Relaxed structures: Ca2RuSi2

Films of Ca2RuSi2 with (010) faces were cut to different thicknesses. Each has the bulk's composition, and bare surfaces. Indices refer to the conventional cell of the ordered crystal (C2/m). The in-plane lattice was held at the bulk's, and all atoms relaxed.

The (010) surface of Ca2RuSi2 (C2/m), 4.3 Å film, relaxed in r2SCAN:
20
Lattice="10.5288 0.0673 0 -4.7295 9.1659 0 0 0 15.1355" pbc="T T F"
Ca 3.58 3.083 5.992
Ca 2.219 6.15 5.992
Ca 7.674 1.223 6.409
Ca -1.874 8.01 6.409
Si 0.622 1.014 6.513
Si 5.177 8.219 6.513
Ru 0.49 3.235 7.195
Ru 5.31 5.998 7.195
Si 4.662 0.982 7.556
Si -1.762 3.635 7.579
Si 7.562 5.598 7.579
Si 1.137 8.251 7.556
Ru 2.41 1.381 7.94
Ru 3.389 7.852 7.94
Si 2.277 3.603 8.623
Si 3.522 5.631 8.623
Ca 5.755 3.46 8.726
Ca 0.045 5.773 8.726
Ca -0.68 1.534 9.143
Ca 6.48 7.7 9.143

The (010) surface of Ca2RuSi2 (C2/m), 4.3 Å film, relaxed in PBEsol:
20
Lattice="10.3813 0.0109 0 -4.7119 9.0896 0 0 0 15.1355" pbc="T T F"
Ca 3.597 3.086 6.083
Ca 2.073 6.015 6.083
Si 0.611 1.023 6.442
Ca 7.502 1.141 6.375
Ca -1.833 7.96 6.375
Si 5.058 8.078 6.442
Ru 0.51 3.232 7.17
Ru 5.16 5.869 7.17
Si -1.746 3.6 7.475
Si 7.415 5.5 7.475
Si 4.58 0.95 7.66
Si 1.089 8.151 7.66
Ru 2.325 1.319 7.965
Ru 3.345 7.782 7.965
Si 2.223 3.528 8.694
Si 3.446 5.573 8.694
Ca 5.714 3.42 8.761
Ca -0.044 5.68 8.761
Ca 9.619 1.475 9.052
Ca -3.95 7.625 9.052

The (010) surface of Ca2RuSi2 (C2/m), 6.4 Å film, relaxed in r2SCAN:
30
Lattice="10.5288 0.0673 0 -4.7295 9.1659 0 0 0 17.271" pbc="T T F"
Si -1.466 3.895 6.149
Si 7.266 5.338 6.149
Ca 3.676 3.057 6.36
Ca 2.123 6.176 6.36
Ca 6.976 0.882 6.506
Ca -1.176 8.352 6.506
Si 1.091 0.916 6.656
Si 4.708 8.317 6.656
Ru 0.634 3.184 6.855
Ru 5.165 6.049 6.855
Si 4.726 1.174 8.635
Ru 2.244 1.398 8.635
Ca 9.573 1.698 8.635
Si 1.95 3.836 8.635
Ca 6.474 3.886 8.635
Ca -0.675 5.347 8.635
Si 3.85 5.397 8.635
Ca -3.774 7.535 8.635
Ru 3.555 7.835 8.635
Si 1.074 8.059 8.635
Ru 0.634 3.184 10.416
Ru 5.165 6.049 10.416
Si 1.091 0.916 10.615
Si 4.708 8.317 10.615
Ca 6.976 0.882 10.765
Ca -1.176 8.352 10.765
Ca 3.676 3.057 10.911
Ca 2.123 6.176 10.911
Si -1.466 3.895 11.122
Si 7.266 5.338 11.122

The (010) surface of Ca2RuSi2 (C2/m), 6.4 Å film, relaxed in PBEsol:
30
Lattice="10.3813 0.0109 0 -4.7119 9.0896 0 0 0 17.271" pbc="T T F"
Si -1.488 3.803 6.19
Si 7.158 5.297 6.19
Ca 3.624 3.024 6.378
Ca 2.045 6.077 6.378
Ca 6.897 0.863 6.544
Ca -1.228 8.237 6.544
Si 1.017 0.836 6.661
Si 4.652 8.265 6.661
Ru 0.651 3.134 6.767
Ru 5.019 5.967 6.767
Si 4.634 1.132 8.635
Ru 2.178 1.353 8.635
Ca 9.446 1.711 8.635
Si 1.859 3.766 8.635
Ca 6.352 3.814 8.635
Ca -0.683 5.287 8.635
Si 3.811 5.334 8.635
Ca -3.776 7.389 8.635
Ru 3.492 7.747 8.635
Si 1.035 7.968 8.635
Ru 0.651 3.134 10.504
Ru 5.019 5.967 10.504
Si 1.017 0.836 10.61
Si 4.652 8.265 10.61
Ca 6.897 0.863 10.727
Ca -1.228 8.237 10.727
Ca 3.624 3.024 10.893
Ca 2.045 6.077 10.893
Si -1.488 3.803 11.081
Si 7.158 5.297 11.081

The (010) surface of Ca2RuSi2 (C2/m), 8.5 Å film, relaxed in r2SCAN:
40
Lattice="10.5288 0.0673 0 -4.7295 9.1659 0 0 0 19.4064" pbc="T T F"
Si -1.524 3.811 6.303
Si 7.323 5.422 6.303
Ca 7.129 0.981 6.485
Ca 3.728 3.181 6.49
Ca 2.071 6.052 6.49
Ca -1.33 8.253 6.485
Si 0.981 0.83 6.642
Si 4.818 8.403 6.642
Ru 0.624 3.141 6.732
Ru 5.175 6.092 6.732
Si 4.679 1.126 8.357
Si 1.12 8.107 8.357
Ru 2.186 1.37 8.589
Ru 3.613 7.863 8.589
Si 1.665 3.724 8.694
Si 4.134 5.509 8.694
Ca 9.646 1.712 8.753
Ca 6.586 3.914 8.783
Ca -0.787 5.32 8.783
Ca -3.846 7.521 8.753
Ca 6.842 0.77 10.623
Ca -1.043 8.463 10.623
Si 1.234 0.893 10.712
Ca 3.783 2.972 10.654
Ca 2.016 6.262 10.654
Si 4.565 8.341 10.712
Ru 0.714 3.247 10.817
Ru 5.086 5.987 10.817
Si -1.779 3.491 11.049
Si 7.579 5.743 11.049
Ru 2.275 1.475 12.674
Ru 3.524 7.758 12.674
Si 1.918 3.787 12.764
Si 3.881 5.447 12.764
Ca 9.7 1.503 12.917
Ca 6.299 3.703 12.922
Ca -0.5 5.53 12.922
Ca -3.901 7.73 12.917
Si 4.423 0.805 13.103
Si 1.376 8.428 13.103

The (010) surface of Ca2RuSi2 (C2/m), 8.5 Å film, relaxed in PBEsol:
40
Lattice="10.3813 0.0109 0 -4.7119 9.0896 0 0 0 19.4064" pbc="T T F"
Si -1.49 3.799 6.291
Si 7.159 5.302 6.291
Ca 7 0.934 6.499
Ca 3.672 3.115 6.456
Ca 1.997 5.985 6.456
Ca -1.33 8.166 6.499
Si 0.983 0.824 6.643
Si 4.686 8.276 6.643
Ru 0.648 3.136 6.769
Ru 5.022 5.965 6.769
Si 4.601 1.092 8.39
Si 1.068 8.008 8.39
Ru 2.149 1.367 8.607
Ru 3.521 7.734 8.607
Ca 9.481 1.663 8.702
Si 1.719 3.737 8.724
Si 3.95 5.363 8.724
Ca -3.812 7.437 8.702
Ca 6.445 3.828 8.778
Ca -0.776 5.272 8.778
Ca 6.771 0.733 10.629
Ca -1.101 8.368 10.629
Si 1.115 0.813 10.683
Ca 3.735 2.898 10.704
Ca 1.935 6.202 10.704
Si 4.554 8.287 10.683
Ru 0.686 3.184 10.8
Ru 4.983 5.917 10.8
Si -1.767 3.458 11.016
Si 7.436 5.643 11.016
Ru 2.187 1.414 12.637
Ru 3.482 7.686 12.637
Si 1.851 3.726 12.763
Si 3.818 5.374 12.763
Ca 6.216 3.627 12.908
Ca -0.547 5.473 12.908
Ca 9.544 1.446 12.95
Ca -3.874 7.654 12.95
Si 4.324 0.752 13.116
Si 1.345 8.349 13.116
